Relaxed structures: AgGaTe2

Hydrostatic pressure was applied to AgGaTe2. The atoms and the lattice relaxed at each pressure.

AgGaTe2 (I-42d), relaxed in MS0 (VASP):
{"group": "I-42d", "cell": {"a": 6.285, "c": 12.161}, "sites": [["Ag", "4a", 0, 0, 0], ["Ga", "4b", 0, 0, 0.5], ["Te", "8d", 0.2371, 0.75, 0.625]]}

AgGaTe2 (I-42d), at 0.5 GPa, relaxed in HSE06 (VASP):
{"group": "I-42d", "cell": {"a": 6.352, "c": 12.099}, "sites": [["Ag", "4a", 0, 0, 0], ["Ga", "4b", 0, 0, 0.5], ["Te", "8d", 0.2297, 0.75, 0.625]]}

AgGaTe2 (I-42d), at 0.5 GPa, relaxed in PBEsol (VASP):
{"group": "I-42d", "cell": {"a": 6.25, "c": 12.094}, "sites": [["Ag", "4a", 0, 0, 0], ["Ga", "4b", 0, 0, 0.5], ["Te", "8d", 0.2368, 0.75, 0.625]]}

AgGaTe2 (I-42d), at 0.5 GPa, relaxed in r2SCAN (VASP):
{"group": "I-42d", "cell": {"a": 6.335, "c": 12.09}, "sites": [["Ag", "4a", 0, 0, 0], ["Ga", "4b", 0, 0, 0.5], ["Te", "8d", 0.2315, 0.75, 0.625]]}

AgGaTe2 (I-42d), at 0.5 GPa, relaxed in MS0 (VASP):
{"group": "I-42d", "cell": {"a": 6.259, "c": 12.135}, "sites": [["Ag", "4a", 0, 0, 0], ["Ga", "4b", 0, 0, 0.5], ["Te", "8d", 0.2375, 0.75, 0.625]]}

AgGaTe2 (I-42d), at 1 GPa, relaxed in HSE06 (VASP):
{"group": "I-42d", "cell": {"a": 6.33, "c": 12.053}, "sites": [["Ag", "4a", 0, 0, 0], ["Ga", "4b", 0, 0, 0.5], ["Te", "8d", 0.2301, 0.75, 0.625]]}

AgGaTe2 (I-42d), at 1 GPa, relaxed in PBEsol (VASP):
{"group": "I-42d", "cell": {"a": 6.232, "c": 12.05}, "sites": [["Ag", "4a", 0, 0, 0], ["Ga", "4b", 0, 0, 0.5], ["Te", "8d", 0.2369, 0.75, 0.625]]}

AgGaTe2 (I-42d), at 1 GPa, relaxed in r2SCAN (VASP):
{"group": "I-42d", "cell": {"a": 6.316, "c": 12.044}, "sites": [["Ag", "4a", 0, 0, 0], ["Ga", "4b", 0, 0, 0.5], ["Te", "8d", 0.2318, 0.75, 0.625]]}

AgGaTe2 (I-42d), at 1 GPa, relaxed in MS0 (VASP):
{"group": "I-42d", "cell": {"a": 6.237, "c": 12.105}, "sites": [["Ag", "4a", 0, 0, 0], ["Ga", "4b", 0, 0, 0.5], ["Te", "8d", 0.2377, 0.75, 0.625]]}

AgGaTe2 (I-42d), at 2 GPa, relaxed in HSE06 (VASP):
{"group": "I-42d", "cell": {"a": 6.292, "c": 11.967}, "sites": [["Ag", "4a", 0, 0, 0], ["Ga", "4b", 0, 0, 0.5], ["Te", "8d", 0.2307, 0.75, 0.625]]}

AgGaTe2 (I-42d), at 2 GPa, relaxed in PBEsol (VASP):
{"group": "I-42d", "cell": {"a": 6.198, "c": 11.968}, "sites": [["Ag", "4a", 0, 0, 0], ["Ga", "4b", 0, 0, 0.5], ["Te", "8d", 0.2371, 0.75, 0.625]]}

AgGaTe2 (I-42d), at 2 GPa, relaxed in r2SCAN (VASP):
{"group": "I-42d", "cell": {"a": 6.281, "c": 11.956}, "sites": [["Ag", "4a", 0, 0, 0], ["Ga", "4b", 0, 0, 0.5], ["Te", "8d", 0.2323, 0.75, 0.625]]}

AgGaTe2 (I-42d), at 2 GPa, relaxed in MS0 (VASP):
{"group": "I-42d", "cell": {"a": 6.199, "c": 12.041}, "sites": [["Ag", "4a", 0, 0, 0], ["Ga", "4b", 0, 0, 0.5], ["Te", "8d", 0.2381, 0.75, 0.625]]}
